Relaxed structures: Sn2TiTe6

In Sn2TiTe6, every Ti atom was replaced by Nb or Hf. Each began in the structure of Sn2TiTe6, and the atoms and the lattice relaxed within its symmetry.

Sn2TiTe6 (C2/m), relaxed in optPBE-vdW (VASP):
{"group": "C2/m", "cell": {"a": 14.955, "b": 4.047, "c": 9.605, "beta": 98.48}, "sites": [["Sn", "4i", 0.1704, 0.5, 0.3314], ["Te", "4i", 0.0142, 0, 0.2911], ["Te", "4i", 0.1327, 0.5, 0.0068], ["Te", "4i", 0.1803, 0.5, 0.6517], ["Ti", "2a", 0, 0, 0]]}

Sn2TiTe6 (C2/m), relaxed in r2SCAN+rVV10 (our DFT code):
{"group": "C2/m", "cell": {"a": 14.856, "b": 3.964, "c": 9.669, "beta": 101.98}, "sites": [["Sn", "4i", 0.1711, 0.5, 0.3289], ["Te", "4i", 0.0193, 0, 0.2904], ["Te", "4i", 0.1348, 0.5, 0.0134], ["Te", "4i", 0.1827, 0.5, 0.6426], ["Ti", "2a", 0, 0, 0]]}

Sn2TiTe6 (C2/m), relaxed in rev-vdW-DF2 (CP2K):
{"group": "C2/m", "cell": {"a": 14.703, "b": 4.071, "c": 9.559, "beta": 96.83}, "sites": [["Sn", "4i", 0.1694, 0.5, 0.3324], ["Te", "4i", 0.0102, 0, 0.2905], ["Te", "4i", 0.1333, 0.5, 0.0056], ["Te", "4i", 0.1789, 0.5, 0.6541], ["Ti", "2a", 0, 0, 0]]}

Sn2NbTe6 (C2/m), relaxed in rVV10 (our DFT code) (doubtful):
{"group": "C2/m", "cell": {"a": 14.783, "b": 4.019, "c": 9.778, "beta": 97.15}, "sites": [["Nb", "2a", 0, 0, 0], ["Sn", "4i", 0.1682, 0.5, 0.3391], ["Te", "4i", 0.0071, 0, 0.2906], ["Te", "4i", 0.1384, 0.5, 0.0136], ["Te", "4i", 0.1795, 0.5, 0.6534]]}

Sn2NbTe6 (C2/m), relaxed in optPBE-vdW (VASP):
{"group": "C2/m", "cell": {"a": 14.892, "b": 3.998, "c": 9.801, "beta": 98.31}, "sites": [["Nb", "2a", 0, 0, 0], ["Sn", "4i", 0.1695, 0.5, 0.3379], ["Te", "4i", 0.0097, 0, 0.2887], ["Te", "4i", 0.1372, 0.5, 0.0149], ["Te", "4i", 0.1802, 0.5, 0.6511]]}

Sn2NbTe6 (C2/m), relaxed in r2SCAN+rVV10 (our DFT code):
{"group": "C2/m", "cell": {"a": 14.772, "b": 3.93, "c": 9.74, "beta": 100.69}, "sites": [["Nb", "2a", 0, 0, 0], ["Sn", "4i", 0.1711, 0.5, 0.3356], ["Te", "4i", 0.0155, 0, 0.2901], ["Te", "4i", 0.139, 0.5, 0.0184], ["Te", "4i", 0.1815, 0.5, 0.6449]]}

Sn2NbTe6 (C2/m), relaxed in rev-vdW-DF2 (CP2K):
{"group": "C2/m", "cell": {"a": 14.712, "b": 4.037, "c": 9.71, "beta": 96.66}, "sites": [["Nb", "2a", 0, 0, 0], ["Sn", "4i", 0.1688, 0.5, 0.3378], ["Te", "4i", 0.0068, 0, 0.29], ["Te", "4i", 0.1378, 0.5, 0.012], ["Te", "4i", 0.1793, 0.5, 0.6533]]}

Sn2HfTe6 (C2/m), relaxed in optPBE-vdW (VASP):
{"group": "C2/m", "cell": {"a": 15.174, "b": 4.064, "c": 9.929, "beta": 101.11}, "sites": [["Hf", "2a", 0, 0, 0], ["Sn", "4i", 0.1677, 0.5, 0.3367], ["Te", "4i", 0.0157, 0, 0.2974], ["Te", "4i", 0.1386, 0.5, 0.0162], ["Te", "4i", 0.1851, 0.5, 0.6478]]}

Sn2HfTe6 (C2/m), relaxed in r2SCAN+rVV10 (our DFT code):
{"group": "C2/m", "cell": {"a": 15.162, "b": 3.989, "c": 9.914, "beta": 103.72}, "sites": [["Hf", "2a", 0, 0, 0], ["Sn", "4i", 0.1686, 0.5, 0.3341], ["Te", "4i", 0.0212, 0, 0.2982], ["Te", "4i", 0.1398, 0.5, 0.0208], ["Te", "4i", 0.1878, 0.5, 0.6412]]}

Sn2HfTe6 (C2/m), relaxed in rev-vdW-DF2 (CP2K):
{"group": "C2/m", "cell": {"a": 14.651, "b": 4.119, "c": 9.809, "beta": 98.18}, "sites": [["Hf", "2a", 0, 0, 0], ["Sn", "4i", 0.1659, 0.5, 0.3403], ["Te", "4i", 0.0079, 0, 0.2984], ["Te", "4i", 0.1402, 0.5, 0.0146], ["Te", "4i", 0.1819, 0.5, 0.6542]]}

Sn2HfTe6 (C2/m), held on the lattice of Sn2TiTe6, relaxed in rVV10 (our DFT code) (doubtful):
{"group": "C2/m", "cell": {"a": 14.751, "b": 4.07, "c": 9.596, "beta": 96.91}, "sites": [["Hf", "2a", 0, 0, 0], ["Sn", "4i", 0.1655, 0.5, 0.3395], ["Te", "4i", 0.0086, 0, 0.3049], ["Te", "4i", 0.1415, 0.5, 0.0106], ["Te", "4i", 0.1823, 0.5, 0.6581]]}

Sn2HfTe6 (C2/m), held on the lattice of Sn2TiTe6, relaxed in optPBE-vdW (VASP):
{"group": "C2/m", "cell": {"a": 14.962, "b": 4.047, "c": 9.603, "beta": 98.47}, "sites": [["Hf", "2a", 0, 0, 0], ["Sn", "4i", 0.167, 0.5, 0.3376], ["Te", "4i", 0.0128, 0, 0.3037], ["Te", "4i", 0.1397, 0.5, 0.0104], ["Te", "4i", 0.1839, 0.5, 0.6557]]}

Sn2HfTe6 (C2/m), held on the lattice of Sn2TiTe6, relaxed in r2SCAN+rVV10 (our DFT code):
{"group": "C2/m", "cell": {"a": 14.867, "b": 3.963, "c": 9.663, "beta": 101.95}, "sites": [["Hf", "2a", 0, 0, 0], ["Sn", "4i", 0.1687, 0.5, 0.3338], ["Te", "4i", 0.0189, 0, 0.3028], ["Te", "4i", 0.1416, 0.5, 0.0163], ["Te", "4i", 0.1855, 0.5, 0.6462]]}

Sn2HfTe6 (C2/m), held on the lattice of Sn2TiTe6, relaxed in rev-vdW-DF2 (CP2K):
{"group": "C2/m", "cell": {"a": 14.706, "b": 4.071, "c": 9.559, "beta": 96.83}, "sites": [["Hf", "2a", 0, 0, 0], ["Sn", "4i", 0.1669, 0.5, 0.3377], ["Te", "4i", 0.0094, 0, 0.3032], ["Te", "4i", 0.1406, 0.5, 0.0084], ["Te", "4i", 0.1813, 0.5, 0.6569]]}
